Computed properties of HfZrGeN (P-6m2)

HfZrGeN was built from HfZrSnN (P-6m2) by replacing Sn by Ge.

Method
We optimised the atoms and lattice with plane-wave r2SCAN in our DFT code, keeping the symmetry. For comparison we relaxed it with PBEsol (our DFT code).

Computing times, on virtual CPUs of a shared AMD EPYC server
Method | k-points | One run
r2SCAN (our DFT code) | 12×12×3 | 66 s on 1 CPU
PBEsol (our DFT code) | 12×12×3 | 40 s on 1 CPU
r2SCAN-L (VASP) | 12×12×3 | not given
LAK (VASP) | 12×12×3 | not given
HSE06 (our DFT code) | 10×10×3 | 53 s on 6 CPUs
One run is the wall time to compute the 8-atom cell from scratch, at fixed geometry with those k-points, plus any analysis of its bands, orbitals and charges, which differs between methods.

The resistivity is only the part that phonons cause in a perfect, ordered crystal, by the Boltzmann equation with harmonic phonons and no thermal expansion. In tests, half of 74 compounds measured 1.1 to 2 times r2SCAN's value, or 1.2 to 2.1 times PBEsol's, in part from their defects. A quarter measured more, carbides often several times as much, and a few about a third less than was computed. Spin-orbit coupling is left out, and can matter with Hf: in tests with Ta, W, Re, Ir and Pt, leaving it out put the resistivity 4 to 36% low. The mean over directions is the inverse of the mean conductivity, and is near a polycrystal's value.

Properties
Formation energy (eV/atom): r2SCAN gives −1.239, PBEsol gives −1.282
Volume per atom (Å³): r2SCAN gives 15.53, PBEsol gives 15.19
Resistivity from phonons at 300 K (mean over directions), in μΩ cm: r2SCAN gives 23.3, PBEsol gives 18.1
Bulk modulus (GPa): PBEsol gives 175

It has no band gap in r2SCAN, and the states at the Fermi level are mainly Zr d, Hf d and Ge p. It has none in HSE06 either.

Stability
At 0 K, r2SCAN finds no imaginary vibration in a supercell of 400 atoms.

Structure
The crystal is hexagonal (P-6m2). Its primitive cell in JSON:
{"lattice_angstrom": [[3.2737, 0.0, 0.0], [-1.6369, 2.8351, 0.0], [0.0, 0.0, 13.3844]], "species": ["N", "N", "Zr", "Zr", "Ge", "Ge", "Hf", "Hf"], "fractional": [[0.6667, 0.3333, 0.2575], [0.6667, 0.3333, 0.7425], [0.3333, 0.6667, 0.1595], [0.3333, 0.6667, 0.8405], [0.0, 0.0, 0.0], [0.3333, 0.6667, 0.5], [0.0, 0.0, 0.3464], [0.0, 0.0, 0.6536]]}